Li2Ta3Nb3O16 (C2)

This crystal was modelled from LiTa3O8 (C2/c) by replacing 50% of the Ta by Nb in an ordered pattern. The last r2SCAN run on this cell left a force of 0.06 eV/Å, so it isn't at rest in the electronic state that this run found.

Structure relaxed by r2SCAN in our DFT code. Also run on that structure: the hybrid HSE06 (our DFT code). Relaxed separately: PBEsol (our DFT code).

Computing times, on virtual CPUs of a shared AMD EPYC server
Method | k-points | One run
r2SCAN (our DFT code) | 3×3×4 | 70 s on 1 CPU
PBEsol (our DFT code) | 3×3×4 | 47 s on 1 CPU
r2SCAN+D3(BJ) (our DFT code) | 3×3×4 | 83 s on 2 CPUs
mTASK (VASP) | 3×3×4 | not given
TPSSh (VASP) | 2×2×2 | not given
HSE06 (our DFT code) | 2×2×2 | 51 s on 1 CPU
One run is the wall time to compute the 24-atom cell from scratch, at fixed geometry with those k-points, plus any analysis of its bands, orbitals and charges, which differs between methods.

A static permittivity above about 25 can be sensitive to the pseudopotential for Ta. Programs then differ by 10 to 40%, and two that agree can share an error.

Band gap (eV): r2SCAN gives 3.58, HSE06 gives 4.60, PBEsol gives 3.14
Formation energy (eV/atom): r2SCAN gives −2.951, PBEsol gives −2.764
Volume per atom (Å³): r2SCAN gives 11.46, PBEsol gives 11.42
Mean static permittivity: r2SCAN gives 28.5, PBEsol gives 29.9

In r2SCAN the gap is indirect; the valence edge is mainly O p; the conduction edge is mainly Nb d and Ta d.

At 0 K, r2SCAN finds no imaginary vibration at the zone centre.

data_Li2Ta3Nb3O16
_symmetry_space_group_name_H-M 'C2'
_symmetry_Int_Tables_number 5
_cell_length_a 9.442
_cell_length_b 11.582
_cell_length_c 5.031
_cell_angle_alpha 90
_cell_angle_beta 90.98
_cell_angle_gamma 90
loop_
_atom_site_label
_atom_site_fract_x
_atom_site_fract_y
_atom_site_fract_z
Li1 0 0.1561 0.5
Li2 0 0.8393 0
O1 0.1167 0.1974 0.8566
O2 0.1153 0.8034 0.351
O3 0.1165 0.3224 0.3268
O4 0.3821 0.1805 0.1763
O5 0.1327 0.4375 0.8335
O6 0.1313 0.5646 0.3271
O7 0.1463 0.0495 0.3167
O8 0.3537 0.4512 0.1866
Nb1 0 0.6643 0.5
Ta1 0 0.3324 0
Ta2 0.2597 0.5874 0.0007
Nb2 0.2624 0.4101 0.5036